Relaxed structures: In2PSb

In In2PSb, every In atom was replaced by Al or Ga. Each began in the structure of In2PSb, and the atoms and the lattice relaxed within its symmetry.

Ga2PSb (R3m), relaxed in PBEsol (VASP):
{"group": "R3m", "cell": {"a": 4.083, "c": 20.101}, "sites": [["Ga", "3a", 0, 0, 0.0073], ["Ga", "3a", 0, 0, 0.4919], ["P", "3a", 0, 0, 0.3751], ["Sb", "3a", 0, 0, 0.8757]]}

Ga2PSb (R3m), held on the lattice of In2PSb, relaxed in PBEsol (VASP):
{"group": "R3m", "cell": {"a": 4.376, "c": 21.564}, "sites": [["Ga", "3a", 0, 0, 0.5078], ["Ga", "3a", 0, 0, 0.993], ["P", "3a", 0, 0, 0.623], ["Sb", "3a", 0, 0, 0.1262]]}
